Relaxed structures: Cu

Biaxial strain was applied to pure Cu in the (001) plane. Positive strain is tensile. The atoms and the rest of the lattice relaxed, so that the only stress is the imposed one.

Cu (Fm-3m), -0.75% biaxial strain in the (001) plane, relaxed in PBEsol (our DFT code):
{"group": "I4/mmm", "cell": {"a": 2.5, "c": 3.598}, "sites": [["Cu", "2a", 0, 0, 0]]}

Cu (Fm-3m), -0.75% biaxial strain in the (001) plane, relaxed in PBE (VASP):
{"group": "I4/mmm", "cell": {"a": 2.55, "c": 3.67}, "sites": [["Cu", "2a", 0, 0, 0]]}

Cu (Fm-3m), -0.75% biaxial strain in the (001) plane, relaxed in r2SCAN (our DFT code):
{"group": "I4/mmm", "cell": {"a": 2.509, "c": 3.611}, "sites": [["Cu", "2a", 0, 0, 0]]}

Cu (Fm-3m), -0.75% biaxial strain in the (001) plane, relaxed in LDA (SIESTA):
{"group": "I4/mmm", "cell": {"a": 2.46, "c": 3.547}, "sites": [["Cu", "2a", 0, 0, 0]]}

Cu (Fm-3m), -1.5% biaxial strain in the (001) plane, relaxed in PBEsol (our DFT code):
{"group": "I4/mmm", "cell": {"a": 2.481, "c": 3.63}, "sites": [["Cu", "2a", 0, 0, 0]]}

Cu (Fm-3m), -1.5% biaxial strain in the (001) plane, relaxed in PBE (VASP):
{"group": "I4/mmm", "cell": {"a": 2.531, "c": 3.706}, "sites": [["Cu", "2a", 0, 0, 0]]}

Cu (Fm-3m), -1.5% biaxial strain in the (001) plane, relaxed in r2SCAN (our DFT code):
{"group": "I4/mmm", "cell": {"a": 2.49, "c": 3.645}, "sites": [["Cu", "2a", 0, 0, 0]]}

Cu (Fm-3m), -1.5% biaxial strain in the (001) plane, relaxed in LDA (SIESTA):
{"group": "I4/mmm", "cell": {"a": 2.441, "c": 3.583}, "sites": [["Cu", "2a", 0, 0, 0]]}

Cu (Fm-3m), -2.25% biaxial strain in the (001) plane, relaxed in PBEsol (our DFT code):
{"group": "I4/mmm", "cell": {"a": 2.462, "c": 3.666}, "sites": [["Cu", "2a", 0, 0, 0]]}

Cu (Fm-3m), -2.25% biaxial strain in the (001) plane, relaxed in PBE (VASP):
{"group": "I4/mmm", "cell": {"a": 2.512, "c": 3.742}, "sites": [["Cu", "2a", 0, 0, 0]]}

Cu (Fm-3m), -2.25% biaxial strain in the (001) plane, relaxed in r2SCAN (our DFT code):
{"group": "I4/mmm", "cell": {"a": 2.471, "c": 3.68}, "sites": [["Cu", "2a", 0, 0, 0]]}

Cu (Fm-3m), -2.25% biaxial strain in the (001) plane, relaxed in LDA (SIESTA):
{"group": "I4/mmm", "cell": {"a": 2.422, "c": 3.631}, "sites": [["Cu", "2a", 0, 0, 0]]}

Cu (Fm-3m), -2.25% biaxial strain in the (001) plane, other dimensions held, relaxed in PBEsol (our DFT code):
{"group": "I4/mmm", "cell": {"a": 2.462, "c": 3.562}, "sites": [["Cu", "2a", 0, 0, 0]]}

Cu (Fm-3m), -2.25% biaxial strain in the (001) plane, other dimensions held, relaxed in PBE (VASP):
{"group": "I4/mmm", "cell": {"a": 2.512, "c": 3.634}, "sites": [["Cu", "2a", 0, 0, 0]]}

Cu (Fm-3m), -2.25% biaxial strain in the (001) plane, other dimensions held, relaxed in r2SCAN (our DFT code):
{"group": "I4/mmm", "cell": {"a": 2.471, "c": 3.575}, "sites": [["Cu", "2a", 0, 0, 0]]}

Cu (Fm-3m), -2.25% biaxial strain in the (001) plane, other dimensions held, relaxed in LDA (SIESTA):
{"group": "I4/mmm", "cell": {"a": 2.422, "c": 3.505}, "sites": [["Cu", "2a", 0, 0, 0]]}
